Relaxed structures: LiAgCO3

In LiAgCO3, every C atom was replaced by Si or Ge. Each began in the structure of LiAgCO3, and the atoms and the lattice relaxed within its symmetry.

LiAgSiO3 (Pm), held on the lattice of LiAgCO3, relaxed in PBE (VASP):
{"group": "Pm", "cell": {"a": 3.316, "b": 9.408, "c": 4.961, "beta": 102.32}, "sites": [["Ag", "2c", 0.1741, 0.3601, 0.3075], ["Li", "2c", 0.7458, 0.1558, 0.6579], ["O", "1a", 0.752, 0, 0.9296], ["O", "1b", 0.4014, 0.5, 0.9796], ["O", "2c", 0.2257, 0.1353, 0.3929], ["O", "2c", 0.805, 0.3508, 0.6687], ["Si", "1a", 0.093, 0, 0.2076], ["Si", "1b", 0.8522, 0.5, 0.8293]]}
